Computed properties of Ge5Sn3C6 (Cm)

Ge5Sn3C6 was modelled from Ge5Si3C6 (Cm; itself made from Ge by substitution) by replacing Si by Sn.

How was it computed?
Structure relaxed by r2SCAN in our DFT code. Relaxed separately: the hybrid HSE06 (our DFT code) and PBEsol (our DFT code).

Computing times, on virtual CPUs of a shared AMD EPYC server
Method | k-points | One run
r2SCAN (our DFT code) | 9×6×9 | 3.1 min on 2 CPUs
PBEsol (our DFT code) | 9×6×9 | 3.8 min on 1 CPU
r2SCAN+rVV10 (VASP) | 9×6×9 | not given
HSE06 (our DFT code) | 9×6×9 | 1.8 min on 16 CPUs
HISS (our DFT code) | 9×6×9 | 1.9 min on 16 CPUs
One run is the wall time to compute the 14-atom cell from scratch, at fixed geometry with those k-points, plus any analysis of its bands, orbitals and charges, which differs between methods.

An atom moved by 1.3 Å as the cell relaxed, so its bonds may not be those that it was built with. Relaxed with PBEsol (GPAW) in place of PBEsol (our DFT code), this cell has proportions that differ by 2%, so its geometry is uncertain. The formation energy's elemental references include diamond-cubic C. HSE06 tends to make a metal's bands too wide and its moments too large, so a GGA is often nearer to measurement. The density of states is a broadened average over interpolated bands, and can be 20% or more from the value at the Fermi level itself.

What does the calculation predict?
Formation energy (eV/atom): r2SCAN gives 0.697, HSE06 gives 0.759, PBEsol gives 0.673
Volume per atom (Å³): r2SCAN gives 16.30, HSE06 gives 16.20, PBEsol gives 15.95
Density of states within 0.4 eV of E_F (states/eV per atom): r2SCAN gives 0.21, HSE06 gives 0.16, PBEsol gives 0.21
Highest phonon at Γ (cm⁻¹): r2SCAN gives 1323, PBEsol gives 1314

It has no band gap in r2SCAN. It has none in HSE06 or HISS either.

What is known of its stability?
At 0 K, r2SCAN finds no imaginary vibration at the zone centre, though PBEsol finds almost no stiffness against one strain. In r2SCAN it is unstable against its elements.

Where are the atoms?
The crystal is monoclinic (Cm). Its primitive cell in fractional coordinates:
a, b, c = 3.283, 4.859, 14.469 Å; α, β, γ = 84.59°, 96.51°, 90°
C 0.4761 0.2995 0.9521
C 0.0491 0.8577 0.0982
C 0.0858 0.0116 0.1716
C 0.8192 0.8877 0.6384
C 0.38 0.3565 0.76
C 0.4283 0.4897 0.8566
Sn 0.5442 0.5311 0.0883
Sn 0.63 0.1651 0.2601
Sn 0.7434 0.0564 0.4869
Ge 0.9855 0.0603 0.971
Ge 0.237 0.534 0.4739
Ge 0.3217 0.6454 0.6434
Ge 0.8705 0.123 0.7411
Ge 0.9292 0.7319 0.8583